Orthorhombic In2Al3Sb5 from first principles

This crystal was built from Ga2Al3Sb5 (Imm2; itself made from AlSb by substitution) by replacing Ga by In.

Structure relaxed by r2SCAN in the program VASP. Also run on that structure: LAK (VASP). Relaxed separately: PBEsol (VASP) and the machine-learned potential PET-MAD-S 1.6.

Computing times, on virtual CPUs of a shared Intel Xeon server
Method | k-points | One run
r2SCAN (VASP) | 6×6×6 | 5.2 min on 2 CPUs
PBEsol (VASP) | 6×6×6 | 3.8 min on 1 CPU
LAK (VASP) | 6×6×6 | 13 min on 2 CPUs
PET-MAD-S 1.6 | n/a | under 1 s on 1 CPU
One run is the wall time to compute the 10-atom cell from scratch, at fixed geometry with those k-points, plus any analysis of its bands, orbitals and charges, which differs between methods.

Property | r2SCAN | PBEsol | PET-MAD-S 1.6 | LAK
Band gap (eV) | 1.03 | 0.58 | n/a | 1.26
Formation energy (eV/atom) | −0.245 | −0.090 | −0.246 | n/a
Volume per atom (Å³) | 31.67 | 31.32 | 31.56 | n/a
Bulk modulus (GPa) | n/a | n/a | 47 | n/a
Harmonic-mean electron mass (m_e) | 0.070 | 0.045 | n/a | n/a
Harmonic-mean hole mass (m_e) | 0.29 | 0.28 | n/a | n/a

In r2SCAN the gap is nearly direct; the valence edge is mainly Sb p; the conduction edge is mainly Sb s, In s and Al s.

At 0 K, PET-MAD-S 1.6 finds no imaginary vibration in a supercell of 80 atoms.

The crystal is orthorhombic (Imm2). Its primitive cell in POSCAR format:
In2Al3Sb5
1.0
0 0 4.4751
-6.3207 0 0
-3.1603 -11.1964 -2.2375
Al In Sb
3 2 5
Direct
0.4047 0.5958 0.8094
0 0.0019 0
0.5953 0.4052 0.1906
0.1973 0.8022 0.3947
0.8027 0.1969 0.6053
0.9053 0.3565 0.8106
0.5 0.7604 0
0.0947 0.1671 0.1894
0.6949 0.537 0.3899
0.3051 0.9269 0.6101

Al has 4 Sb at 2.67 to 2.71 Å; In has 4 Sb at 2.81 to 2.83 Å.